Computed properties of Cs2Pt3S2Se2 (Fmm2)

The starting structure is that of Cs2Pt3Se4 (Fmmm), with half of the Se replaced by S in one ordered arrangement.

Structure relaxed by PBEsol in our DFT code. Also run on that structure: the hybrid PBE0@PBE (GPAW) and r2SCAN (our DFT code). Relaxed separately: the machine-learned potential MACE-MPA-0+D3(BJ).

Computing times, on virtual CPUs of a shared Intel Xeon (Granite Rapids) server
Method | k-points | One run
PBEsol (our DFT code) | 5×5×5 | 54 s on 4 CPUs
r2SCAN (our DFT code) | 5×5×5 | 2 min on 1 CPU
PBE0@PBE (GPAW) | 3×3×3 | not given
MACE-MPA-0+D3(BJ) | n/a | under 1 s on 1 CPU
One run is the wall time to compute the 9-atom cell from scratch, at fixed geometry with those k-points, plus any analysis of its bands, orbitals and charges, which differs between methods.

The PBE0@PBE k-mesh misses a band edge, which was reached by a step of 0.22 eV along the PBEsol bands. Spin-orbit coupling is left out of the properties listed below, though the crystal holds Pt. The formation energy's elemental references include the S8 molecule.

data_Cs2Pt3S2Se2
_symmetry_space_group_name_H-M 'Fmm2'
_symmetry_Int_Tables_number 42
_cell_length_a 6.506
_cell_length_b 11.089
_cell_length_c 13.71
_cell_angle_alpha 90
_cell_angle_beta 90
_cell_angle_gamma 90
loop_
_atom_site_label
_atom_site_fract_x
_atom_site_fract_y
_atom_site_fract_z
S1 0 0.1678 0.1088
Se1 0 0.3319 0.3877
Cs1 0 0 0.6462
Cs2 0 0 0.3449
Pt1 0.25 0.25 0.0053
Pt2 0 0 0.0052

Property | Method and value
Band gap (eV) | PBEsol gives 1.36, PBE0@PBE gives 3.12, r2SCAN gives 1.66
Formation energy (eV/atom) | PBEsol gives −0.738, MACE-MPA-0+D3(BJ) gives −0.723
Volume per atom (Å³) | PBEsol gives 27.48, MACE-MPA-0+D3(BJ) gives 26.60
Bulk modulus (GPa) | MACE-MPA-0+D3(BJ) gives 24
Harmonic-mean hole mass (m_e) | r2SCAN gives 1.01

In PBEsol the gap is indirect; the valence edge is mainly Pt d and Se p.

At 0 K, MACE-MPA-0+D3(BJ) finds no imaginary vibration in a supercell of 72 atoms.